Relaxed structures: Ru2GeSi

In Ru2GeSi, every Ru atom was replaced by Pd, W or Pt. Each began in the structure of Ru2GeSi, and the atoms and the lattice relaxed within its symmetry.

Ru2GeSi (Fm-3m), relaxed in SCAN+rVV10 (VASP):
{"group": "Fm-3m", "cell": {"a": 5.889}, "sites": [["Ge", "4a", 0, 0, 0], ["Ru", "8c", 0.25, 0.25, 0.25], ["Si", "4b", 0, 0, 0.5]]}

Ru2GeSi (Fm-3m), relaxed in MS2 (VASP):
{"group": "Fm-3m", "cell": {"a": 5.919}, "sites": [["Ge", "4a", 0, 0, 0], ["Ru", "8c", 0.25, 0.25, 0.25], ["Si", "4b", 0, 0, 0.5]]}

Pd2GeSi (Fm-3m), unstable to distortion according to a learned potential, relaxed in PBEsol (VASP):
{"group": "Fm-3m", "cell": {"a": 6.148}, "sites": [["Ge", "4a", 0, 0, 0], ["Pd", "8c", 0.25, 0.25, 0.25], ["Si", "4b", 0, 0, 0.5]]}

Pd2GeSi (Fm-3m), unstable to distortion according to a learned potential, relaxed in LDA (GPAW):
{"group": "Fm-3m", "cell": {"a": 6.104}, "sites": [["Ge", "4a", 0, 0, 0], ["Pd", "8c", 0.25, 0.25, 0.25], ["Si", "4b", 0, 0, 0.5]]}

Pd2GeSi (Fm-3m), unstable to distortion according to a learned potential, relaxed in SCAN+rVV10 (VASP):
{"group": "Fm-3m", "cell": {"a": 6.124}, "sites": [["Ge", "4a", 0, 0, 0], ["Pd", "8c", 0.25, 0.25, 0.25], ["Si", "4b", 0, 0, 0.5]]}

Pd2GeSi (Fm-3m), unstable to distortion according to a learned potential, relaxed in MS2 (VASP):
{"group": "Fm-3m", "cell": {"a": 6.137}, "sites": [["Ge", "4a", 0, 0, 0], ["Pd", "8c", 0.25, 0.25, 0.25], ["Si", "4b", 0, 0, 0.5]]}

W2GeSi (Fm-3m), unstable to distortion according to a learned potential, relaxed in PBEsol (VASP):
{"group": "Fm-3m", "cell": {"a": 6.138}, "sites": [["Ge", "4a", 0, 0, 0], ["Si", "4b", 0, 0, 0.5], ["W", "8c", 0.25, 0.25, 0.25]]}

W2GeSi (Fm-3m), unstable to distortion according to a learned potential, relaxed in LDA (GPAW):
{"group": "Fm-3m", "cell": {"a": 6.097}, "sites": [["Ge", "4a", 0, 0, 0], ["Si", "4b", 0, 0, 0.5], ["W", "8c", 0.25, 0.25, 0.25]]}

W2GeSi (Fm-3m), unstable to distortion according to a learned potential, relaxed in SCAN+rVV10 (VASP):
{"group": "Fm-3m", "cell": {"a": 6.102}, "sites": [["Ge", "4a", 0, 0, 0], ["Si", "4b", 0, 0, 0.5], ["W", "8c", 0.25, 0.25, 0.25]]}

W2GeSi (Fm-3m), unstable to distortion according to a learned potential, relaxed in MS2 (VASP):
{"group": "Fm-3m", "cell": {"a": 6.129}, "sites": [["Ge", "4a", 0, 0, 0], ["Si", "4b", 0, 0, 0.5], ["W", "8c", 0.25, 0.25, 0.25]]}

Pt2GeSi (Fm-3m), unstable to distortion according to a learned potential, relaxed in PBEsol (VASP):
{"group": "Fm-3m", "cell": {"a": 6.189}, "sites": [["Ge", "4a", 0, 0, 0], ["Pt", "8c", 0.25, 0.25, 0.25], ["Si", "4b", 0, 0, 0.5]]}

Pt2GeSi (Fm-3m), unstable to distortion according to a learned potential, relaxed in LDA (GPAW):
{"group": "Fm-3m", "cell": {"a": 6.15}, "sites": [["Ge", "4a", 0, 0, 0], ["Pt", "8c", 0.25, 0.25, 0.25], ["Si", "4b", 0, 0, 0.5]]}

Pt2GeSi (Fm-3m), unstable to distortion according to a learned potential, relaxed in SCAN+rVV10 (VASP):
{"group": "Fm-3m", "cell": {"a": 6.136}, "sites": [["Ge", "4a", 0, 0, 0], ["Pt", "8c", 0.25, 0.25, 0.25], ["Si", "4b", 0, 0, 0.5]]}

Pt2GeSi (Fm-3m), unstable to distortion according to a learned potential, relaxed in MS2 (VASP):
{"group": "Fm-3m", "cell": {"a": 6.166}, "sites": [["Ge", "4a", 0, 0, 0], ["Pt", "8c", 0.25, 0.25, 0.25], ["Si", "4b", 0, 0, 0.5]]}

Pt2GeSi (Fm-3m), held on the lattice of Ru2GeSi, relaxed in r2SCAN (VASP):
{"group": "Fm-3m", "cell": {"a": 5.93}, "sites": [["Ge", "4a", 0, 0, 0], ["Pt", "8c", 0.25, 0.25, 0.25], ["Si", "4b", 0, 0, 0.5]]}

Pt2GeSi (Fm-3m), held on the lattice of Ru2GeSi, relaxed in PBEsol (VASP):
{"group": "Fm-3m", "cell": {"a": 5.915}, "sites": [["Ge", "4a", 0, 0, 0], ["Pt", "8c", 0.25, 0.25, 0.25], ["Si", "4b", 0, 0, 0.5]]}

Pt2GeSi (Fm-3m), held on the lattice of Ru2GeSi, relaxed in LDA (GPAW):
{"group": "Fm-3m", "cell": {"a": 5.879}, "sites": [["Ge", "4a", 0, 0, 0], ["Pt", "8c", 0.25, 0.25, 0.25], ["Si", "4b", 0, 0, 0.5]]}

Pt2GeSi (Fm-3m), held on the lattice of Ru2GeSi, relaxed in SCAN+rVV10 (VASP):
{"group": "Fm-3m", "cell": {"a": 5.889}, "sites": [["Ge", "4a", 0, 0, 0], ["Pt", "8c", 0.25, 0.25, 0.25], ["Si", "4b", 0, 0, 0.5]]}

Pt2GeSi (Fm-3m), held on the lattice of Ru2GeSi, relaxed in MS2 (VASP):
{"group": "Fm-3m", "cell": {"a": 5.919}, "sites": [["Ge", "4a", 0, 0, 0], ["Pt", "8c", 0.25, 0.25, 0.25], ["Si", "4b", 0, 0, 0.5]]}
